EuLaPd2Sb2 (P-3m1)

EuLaPd2Sb2 was derived from BaLaPd2Sb2 (P-3m1) by replacing Ba by Eu.

Method
Structure relaxed by PBEsol in our DFT code. Relaxed separately: the hybrid HSE06 (our DFT code) and PBEsol+U (VASP; U = 6 eV on Eu f).

Computing times, on virtual CPUs of a shared Intel Xeon server
Method | k-points | One run
PBEsol (our DFT code) | 9×9×4 | 2.3 min on 1 CPU
PBEsol+U (VASP) | 9×9×4 | not given
r2SCAN (our DFT code) | 9×9×4 | 1.9 min on 1 CPU
HISS (our DFT code) | 7×7×3 | 89 s on 6 CPUs
HSE06 (our DFT code) | 7×7×3 | 90 s on 6 CPUs
One run is the wall time to compute the 6-atom cell from scratch, at fixed geometry with those k-points, plus any analysis of its bands, orbitals and charges, which differs between methods.

PBEsol: Without U the 4f levels lie too near the Fermi level. HSE06: An open 4f shell can settle in one of several states, which need not be the lowest. PBEsol+U: An open 4f shell can settle in one of several states. HSE06 tends to make a metal's bands too wide and its moments too large, so a GGA is often nearer to measurement. Bulk EuLaPd2Sb2 was computed with parallel spins. At its relaxed geometry under PBEsol, the lower of two antiparallel starts ends within 15 meV per magnetic atom, so the true order is left open.

Structure
The crystal is trigonal (P-3m1). Its primitive cell in fractional coordinates:
a, b, c = 4.545, 4.545, 8.179 Å; α, β, γ = 90°, 90°, 120°
Pd 0.3333 0.6667 0.244
Pd 0.6667 0.3333 0.756
Sb 0.3333 0.6667 0.7492
Sb 0.6667 0.3333 0.2508
Eu 0 0 0
La 0 0 0.5

Properties
Formation energy (eV/atom): PBEsol gives −1.060, HSE06 gives −1.250
Spin moment per atom (μB): PBEsol gives 1.11, HSE06 gives 1.16, PBEsol+U gives 1.16
Volume per atom (Å³): PBEsol gives 24.38, HSE06 gives 26.03, PBEsol+U gives 25.17
Bulk modulus (GPa): PBEsol gives 75, HSE06 gives 69

It has no band gap in PBEsol, and the states at the Fermi level are mainly Eu f. It has none in HISS or HSE06 either.

Stability
At 0 K, PBEsol finds it unstable, with imaginary vibration at the zone centre (down to 36i cm⁻¹), though r2SCAN in our DFT code finds no imaginary vibration at the zone centre.